Trigonal HgB2TiO6 from first principles

HgB2TiO6 was derived from BaB2TiO6 (R-3) by replacing Ba by Hg.

Structure relaxed by PBEsol in the program VASP. Also run on that structure: SCAN (VASP). Relaxed separately: the machine-learned potential MACE-MPA-0.

Computing times, on virtual CPUs of a shared server
Method | k-points | One run
PBEsol (VASP) | 6×6×6 | 1.7 min on 1 CPU
SCAN (VASP) | 6×6×6 | 6.4 min on 1 CPU
MACE-MPA-0 | n/a | under 1 s on 1 CPU
One run is the wall time to compute the 10-atom cell from scratch, at fixed geometry with those k-points, plus any analysis of its bands, orbitals and charges, which differs between methods.

Spin-orbit coupling is left out of the properties listed below, though the crystal holds Hg.

Property | Method and value
Band gap (eV) | PBEsol gives 2.14, SCAN gives 2.56
Formation energy (eV/atom) | PBEsol gives −2.238, MACE-MPA-0 gives −2.306
Volume per atom (Å³) | PBEsol gives 10.39, MACE-MPA-0 gives 10.89
Bulk modulus (GPa) | MACE-MPA-0 gives 112
Harmonic-mean electron mass (m_e) | PBEsol gives 1.024
Harmonic-mean hole mass (m_e) | PBEsol gives 0.96

In PBEsol the gap is indirect; the valence edge is mainly O p; the conduction edge is mainly Ti d and Hg s.

At 0 K, MACE-MPA-0 finds no imaginary vibration in a supercell of 80 atoms.

The crystal is trigonal (R-3). Its primitive cell in POSCAR format:
HgB2TiO6
1.0
-4.8459 0 0
2.423 -4.1967 0
2.423 1.3989 5.1089
B O Ti Hg
2 6 1 1
Direct
0.5202 0.7601 0.2803
0.4798 0.2399 0.7197
0.2124 0.7102 0.2779
0.5676 0.5022 0.2779
0.2243 0.9346 0.7221
0.7876 0.2898 0.7221
0.4324 0.4978 0.7221
0.7757 0.0654 0.2779
0 0.5 0.5
0 0 0

Ti has 6 O at 1.96 Å; Hg has 6 O at 2.39 Å; B has 3 O at 1.38 Å.